Relaxed structures: CsSnI3

In CsSnI3, a fraction x of the Cs atoms was replaced by Rb. Every composition used one cell of 15 atoms with 3 of these sites, and the atoms and the lattice relaxed.

CsSnI3 (Pm-3m), relaxed in PBE (GPAW):
{"group": "Pm-3m", "cell": {"a": 6.282}, "sites": [["Cs", "1b", 0.5, 0.5, 0.5], ["I", "3d", 0, 0, 0.5], ["Sn", "1a", 0, 0, 0]]}

RbSnI3 (Pm-3m), relaxed in PBE (GPAW):
{"group": "Pm-3m", "cell": {"a": 6.257}, "sites": [["I", "3d", 0, 0, 0.5], ["Rb", "1b", 0.5, 0.5, 0.5], ["Sn", "1a", 0, 0, 0]]}
